Relaxed structures: NbSnS3Se

In NbSnS3Se, one S atom in 18 (site 6 of 6) was replaced by N, P or As. All runs used one cell of 36 atoms, in which the atoms and the lattice relaxed.

NbSnS3Se (P3m1), relaxed in r2SCAN+D3(BJ)+SOC:
{"group": "P3m1", "cell": {"a": 3.559, "c": 23.947}, "sites": [["Nb", "1b", "1/3", "2/3", 0.747], ["Nb", "1b", "1/3", "2/3", 0.997], ["S", "1a", 0, 0, 0.4416], ["S", "1a", 0, 0, 0.6876], ["S", "1a", 0, 0, 0.9366], ["S", "1c", "2/3", "1/3", 0.0573], ["S", "1c", "2/3", "1/3", 0.3139], ["S", "1c", "2/3", "1/3", 0.5666], ["Se", "1a", 0, 0, 0.182], ["Se", "1c", "2/3", "1/3", 0.8151], ["Sn", "1b", "1/3", "2/3", 0.2511], ["Sn", "1b", "1/3", "2/3", 0.5041]]}

NbSnS3Se (P3m1), relaxed in HSE06+D3(BJ):
{"group": "P3m1", "cell": {"a": 3.499, "c": 23.075}, "sites": [["Nb", "1b", "1/3", "2/3", 0.7476], ["Nb", "1b", "1/3", "2/3", 0.9967], ["S", "1a", 0, 0, 0.4397], ["S", "1a", 0, 0, 0.6856], ["S", "1a", 0, 0, 0.9336], ["S", "1c", "2/3", "1/3", 0.0596], ["S", "1c", "2/3", "1/3", 0.3156], ["S", "1c", "2/3", "1/3", 0.5695], ["Se", "1a", 0, 0, 0.1787], ["Se", "1c", "2/3", "1/3", 0.8184], ["Sn", "1b", "1/3", "2/3", 0.2505], ["Sn", "1b", "1/3", "2/3", 0.5045]]}

N substituting for S (site 6 of 6) in NbSnS3Se (P3m1), 1 in 18, relaxed in r2SCAN+D3(BJ):
{"group": "P31m", "cell": {"a": 6.173, "c": 23.824}, "sites": [["N", "1a", 0, 0, 0.9573], ["Nb", "3c", 0, 0.2955, 0.9927], ["Nb", "3c", 0, 0.3343, 0.7482], ["S", "1a", 0, 0, 0.4415], ["S", "1a", 0, 0, 0.6887], ["S", "2b", "1/3", "2/3", 0.4415], ["S", "2b", "1/3", "2/3", 0.6886], ["S", "2b", "1/3", "2/3", 0.9358], ["S", "3c", 0, 0.6625, 0.0541], ["S", "3c", 0, 0.6666, 0.567], ["S", "3c", 0, 0.6668, 0.3131], ["Se", "1a", 0, 0, 0.1807], ["Se", "2b", "1/3", "2/3", 0.1808], ["Se", "3c", 0, 0.6677, 0.8166], ["Sn", "3c", 0, 0.3333, 0.2502], ["Sn", "3c", 0, 0.3334, 0.5042]]}

N substituting for S (site 6 of 6) in NbSnS3Se (P3m1), 1 in 18, relaxed in rVV10:
{"group": "P31m", "cell": {"a": 6.285, "c": 23.685}, "sites": [["N", "1a", 0, 0, 0.9567], ["Nb", "3c", 0, 0.2933, 0.9925], ["Nb", "3c", 0, 0.3347, 0.7475], ["S", "1a", 0, 0, 0.4394], ["S", "1a", 0, 0, 0.6874], ["S", "2b", "1/3", "2/3", 0.4394], ["S", "2b", "1/3", "2/3", 0.6872], ["S", "2b", "1/3", "2/3", 0.9355], ["S", "3c", 0, 0.6639, 0.055], ["S", "3c", 0, 0.6667, 0.5684], ["S", "3c", 0, 0.6668, 0.3157], ["Se", "1a", 0, 0, 0.1792], ["Se", "2b", "1/3", "2/3", 0.1794], ["Se", "3c", 0, 0.668, 0.8175], ["Sn", "3c", 0, 0.3333, 0.251], ["Sn", "3c", 0, 0.3334, 0.5038]]}

N substituting for S (site 6 of 6) in NbSnS3Se (P3m1), 1 in 18, relaxed in r2SCAN+D3(BJ)+SOC:
{"group": "P31m", "cell": {"a": 6.174, "c": 23.817}, "sites": [["N", "1a", 0, 0, 0.9572], ["Nb", "3c", 0, 0.2954, 0.9927], ["Nb", "3c", 0, 0.3344, 0.7482], ["S", "1a", 0, 0, 0.4415], ["S", "1a", 0, 0, 0.6887], ["S", "2b", "1/3", "2/3", 0.4415], ["S", "2b", "1/3", "2/3", 0.6886], ["S", "2b", "1/3", "2/3", 0.9358], ["S", "3c", 0, 0.6626, 0.0541], ["S", "3c", 0, 0.6667, 0.567], ["S", "3c", 0, 0.6668, 0.3131], ["Se", "1a", 0, 0, 0.1807], ["Se", "2b", "1/3", "2/3", 0.1808], ["Se", "3c", 0, 0.6677, 0.8166], ["Sn", "3c", 0, 0.3333, 0.2502], ["Sn", "3c", 0, 0.3334, 0.5042]]}

N substituting for S (site 6 of 6) in NbSnS3Se (P3m1), 1 in 18, relaxed in HSE06+D3(BJ):
{"group": "P31m", "cell": {"a": 6.073, "c": 22.978}, "sites": [["N", "1a", 0, 0, 0.9553], ["Nb", "3c", 0, 0.2975, 0.9925], ["Nb", "3c", 0, 0.3343, 0.7487], ["S", "1a", 0, 0, 0.4396], ["S", "1a", 0, 0, 0.6864], ["S", "2b", "1/3", "2/3", 0.4396], ["S", "2b", "1/3", "2/3", 0.6865], ["S", "2b", "1/3", "2/3", 0.9326], ["S", "3c", 0, 0.6614, 0.0563], ["S", "3c", 0, 0.6666, 0.5697], ["S", "3c", 0, 0.6668, 0.3149], ["Se", "1a", 0, 0, 0.1775], ["Se", "2b", "1/3", "2/3", 0.1777], ["Se", "3c", 0, 0.6683, 0.8197], ["Sn", "3c", 0, 0.3332, 0.2496], ["Sn", "3c", 0, 0.3334, 0.5047]]}

P substituting for S (site 6 of 6) in NbSnS3Se (P3m1), 1 in 18, relaxed in r2SCAN+D3(BJ):
{"group": "P31m", "cell": {"a": 6.176, "c": 23.815}, "sites": [["Nb", "3c", 0, 0.3155, 0.9951], ["Nb", "3c", 0, 0.3352, 0.7483], ["P", "1a", 0, 0, 0.9325], ["S", "1a", 0, 0, 0.4421], ["S", "1a", 0, 0, 0.6891], ["S", "2b", "1/3", "2/3", 0.4421], ["S", "2b", "1/3", "2/3", 0.6887], ["S", "2b", "1/3", "2/3", 0.9359], ["S", "3c", 0, 0.6658, 0.0558], ["S", "3c", 0, 0.6667, 0.5676], ["S", "3c", 0, 0.6667, 0.3138], ["Se", "1a", 0, 0, 0.1814], ["Se", "2b", "1/3", "2/3", 0.1815], ["Se", "3c", 0, 0.6684, 0.8168], ["Sn", "3c", 0, 0.3333, 0.2508], ["Sn", "3c", 0, 0.3333, 0.5047]]}

P substituting for S (site 6 of 6) in NbSnS3Se (P3m1), 1 in 18, relaxed in rVV10:
{"group": "P31m", "cell": {"a": 6.282, "c": 23.768}, "sites": [["Nb", "3c", 0, 0.3133, 0.9959], ["Nb", "3c", 0, 0.3355, 0.7469], ["P", "1a", 0, 0, 0.9322], ["S", "1a", 0, 0, 0.4399], ["S", "1a", 0, 0, 0.6873], ["S", "2b", "1/3", "2/3", 0.4399], ["S", "2b", "1/3", "2/3", 0.6867], ["S", "2b", "1/3", "2/3", 0.9363], ["S", "3c", 0, 0.6661, 0.0572], ["S", "3c", 0, 0.6667, 0.3165], ["S", "3c", 0, 0.6667, 0.5684], ["Se", "1a", 0, 0, 0.1805], ["Se", "2b", "1/3", "2/3", 0.1805], ["Se", "3c", 0, 0.6684, 0.8168], ["Sn", "3c", 0, 0.3333, 0.252], ["Sn", "3c", 0, 0.3334, 0.504]]}

P substituting for S (site 6 of 6) in NbSnS3Se (P3m1), 1 in 18, relaxed in r2SCAN+D3(BJ)+SOC:
{"group": "P31m", "cell": {"a": 6.175, "c": 23.835}, "sites": [["Nb", "3c", 0, 0.3151, 0.9951], ["Nb", "3c", 0, 0.3356, 0.7484], ["P", "1a", 0, 0, 0.9325], ["S", "1a", 0, 0, 0.442], ["S", "1a", 0, 0, 0.6892], ["S", "2b", "1/3", "2/3", 0.442], ["S", "2b", "1/3", "2/3", 0.6886], ["S", "2b", "1/3", "2/3", 0.9359], ["S", "3c", 0, 0.6657, 0.0558], ["S", "3c", 0, 0.6667, 0.5675], ["S", "3c", 0, 0.6667, 0.3138], ["Se", "1a", 0, 0, 0.1815], ["Se", "2b", "1/3", "2/3", 0.1816], ["Se", "3c", 0, 0.6685, 0.8168], ["Sn", "3c", 0, 0.3333, 0.2509], ["Sn", "3c", 0, 0.3333, 0.5047]]}

P substituting for S (site 6 of 6) in NbSnS3Se (P3m1), 1 in 18, relaxed in HSE06+D3(BJ):
{"group": "P31m", "cell": {"a": 6.07, "c": 22.967}, "sites": [["Nb", "3c", 0, 0.3161, 0.9945], ["Nb", "3c", 0, 0.3371, 0.7494], ["P", "1a", 0, 0, 0.9287], ["S", "1a", 0, 0, 0.4402], ["S", "1a", 0, 0, 0.6877], ["S", "2b", "1/3", "2/3", 0.4402], ["S", "2b", "1/3", "2/3", 0.6867], ["S", "2b", "1/3", "2/3", 0.9326], ["S", "3c", 0, 0.6644, 0.0577], ["S", "3c", 0, 0.6667, 0.3155], ["S", "3c", 0, 0.6667, 0.5704], ["Se", "1a", 0, 0, 0.178], ["Se", "2b", "1/3", "2/3", 0.1781], ["Se", "3c", 0, 0.6702, 0.8205], ["Sn", "3c", 0, 0.3333, 0.2501], ["Sn", "3c", 0, 0.3334, 0.5052]]}

As substituting for S (site 6 of 6) in NbSnS3Se (P3m1), 1 in 18, relaxed in r2SCAN+D3(BJ):
{"group": "P31m", "cell": {"a": 6.174, "c": 23.909}, "sites": [["As", "1a", 0, 0, 0.9286], ["Nb", "3c", 0, 0.3222, 0.9969], ["Nb", "3c", 0, 0.3353, 0.7473], ["S", "1a", 0, 0, 0.4419], ["S", "1a", 0, 0, 0.6883], ["S", "2b", "1/3", "2/3", 0.4419], ["S", "2b", "1/3", "2/3", 0.6877], ["S", "2b", "1/3", "2/3", 0.9372], ["S", "3c", 0, 0.6667, 0.3141], ["S", "3c", 0, 0.6667, 0.567], ["S", "3c", 0, 0.6669, 0.0571], ["Se", "1a", 0, 0, 0.1822], ["Se", "2b", "1/3", "2/3", 0.1822], ["Se", "3c", 0, 0.6679, 0.8155], ["Sn", "3c", 0, 0.3333, 0.2513], ["Sn", "3c", 0, 0.3333, 0.5044]]}

As substituting for S (site 6 of 6) in NbSnS3Se (P3m1), 1 in 18, relaxed in rVV10:
{"group": "P31m", "cell": {"a": 6.281, "c": 23.857}, "sites": [["As", "1a", 0, 0, 0.9278], ["Nb", "3c", 0, 0.3213, 0.9979], ["Nb", "3c", 0, 0.335, 0.7457], ["S", "1a", 0, 0, 0.4398], ["S", "1a", 0, 0, 0.6863], ["S", "2b", "1/3", "2/3", 0.4398], ["S", "2b", "1/3", "2/3", 0.6858], ["S", "2b", "1/3", "2/3", 0.9375], ["S", "3c", 0, 0.6667, 0.3169], ["S", "3c", 0, 0.6667, 0.5679], ["S", "3c", 0, 0.6672, 0.0586], ["Se", "1a", 0, 0, 0.1814], ["Se", "2b", "1/3", "2/3", 0.1814], ["Se", "3c", 0, 0.6677, 0.8154], ["Sn", "3c", 0, 0.3333, 0.2525], ["Sn", "3c", 0, 0.3333, 0.5037]]}

As substituting for S (site 6 of 6) in NbSnS3Se (P3m1), 1 in 18, relaxed in r2SCAN+D3(BJ)+SOC:
{"group": "P31m", "cell": {"a": 6.175, "c": 23.909}, "sites": [["As", "1a", 0, 0, 0.9285], ["Nb", "3c", 0, 0.3221, 0.9969], ["Nb", "3c", 0, 0.3353, 0.7473], ["S", "1a", 0, 0, 0.4419], ["S", "1a", 0, 0, 0.6884], ["S", "2b", "1/3", "2/3", 0.4419], ["S", "2b", "1/3", "2/3", 0.6878], ["S", "2b", "1/3", "2/3", 0.9372], ["S", "3c", 0, 0.6667, 0.3141], ["S", "3c", 0, 0.6667, 0.567], ["S", "3c", 0, 0.6669, 0.0571], ["Se", "1a", 0, 0, 0.1822], ["Se", "2b", "1/3", "2/3", 0.1823], ["Se", "3c", 0, 0.6679, 0.8155], ["Sn", "3c", 0, 0.3333, 0.2514], ["Sn", "3c", 0, 0.3333, 0.5044]]}

As substituting for S (site 6 of 6) in NbSnS3Se (P3m1), 1 in 18, relaxed in HSE06+D3(BJ):
{"group": "P31m", "cell": {"a": 6.071, "c": 23.034}, "sites": [["As", "1a", 0, 0, 0.9248], ["Nb", "3c", 0, 0.3224, 0.9963], ["Nb", "3c", 0, 0.3366, 0.7483], ["S", "1a", 0, 0, 0.4401], ["S", "1a", 0, 0, 0.6868], ["S", "2b", "1/3", "2/3", 0.4401], ["S", "2b", "1/3", "2/3", 0.6859], ["S", "2b", "1/3", "2/3", 0.9338], ["S", "3c", 0, 0.6656, 0.059], ["S", "3c", 0, 0.6667, 0.3158], ["S", "3c", 0, 0.6667, 0.5699], ["Se", "1a", 0, 0, 0.1788], ["Se", "2b", "1/3", "2/3", 0.1788], ["Se", "3c", 0, 0.6694, 0.8192], ["Sn", "3c", 0, 0.3333, 0.2506], ["Sn", "3c", 0, 0.3333, 0.5049]]}
